Trigonal Co2IrSi6 from first principles

This crystal was derived from Co2NiSi6 (P-3m1; itself made from CoSi2 by substitution) by replacing Ni by Ir.

VASP relaxed the cell in PBEsol, with PBE PAW potentials (Si, Co, Ir), a 450 eV cutoff, Gaussian smearing of 0.1 eV. A copy was also relaxed with the machine-learned potential PET-OMat-S and r2SCAN (our DFT code).

Computing times, on virtual CPUs of a shared Intel Xeon (Granite Rapids) server
Method | k-points | One run
PBEsol (VASP) | 9×9×3 | not given
r2SCAN (our DFT code) | 9×9×3 | 20 s on 1 CPU
PET-OMat-S | n/a | under 1 s on 1 CPU
One run is the wall time to compute the 9-atom cell from scratch, at fixed geometry with those k-points, plus any analysis of its bands, orbitals and charges, which differs between methods.

The density of states is a broadened average over interpolated bands, and can be 20% or more from the value at the Fermi level itself. The properties listed below are for a state with no moment on Co.

The crystal is trigonal (P-3m1). Its primitive cell in extended XYZ format, in Å:
9
Lattice="1.9149 3.3168 0 -3.8299 0 0 0 0 9.4811" pbc="T T T"
Si -1.915 1.106 0.788
Si 0 2.211 8.693
Si 0 2.211 3.76
Si 0 0 2.229
Si 0 0 7.252
Si -1.915 1.106 5.721
Co -1.915 1.106 7.972
Co 0 2.211 1.51
Ir 0 0 4.741

Property | PBEsol | PET-OMat-S | r2SCAN
Formation energy (eV/atom) | −0.563 | −0.446 | −0.437
Volume per atom (Å³) | 13.38 | 13.81 | 13.38
Bulk modulus (GPa) | n/a | 142 | n/a
Density of states at E_F (states/eV per atom) | 0.32 | n/a | 0.29

It has no band gap in PBEsol.

At 0 K, PET-OMat-S finds no imaginary vibration in a supercell of 36 atoms.